Relaxed structures: Ce2TiAlO6

In Ce2TiAlO6, every Ti atom was replaced by Fe, Ru or Bi. Each began in the structure of Ce2TiAlO6, and the atoms and the lattice relaxed within its symmetry.

Ce2RuAlO6 (P4/mmm), spin-polarized, unstable to distortion according to a learned potential, relaxed in PBEsol (GPAW):
{"group": "P4/mmm", "cell": {"a": 5.4, "c": 3.821}, "sites": [["Al", "1c", 0.5, 0.5, 0], ["Ce", "2e", 0, 0.5, 0.5], ["O", "1b", 0, 0, 0.5], ["O", "1d", 0.5, 0.5, 0.5], ["O", "4j", 0.2588, 0.2588, 0], ["Ru", "1a", 0, 0, 0]]}
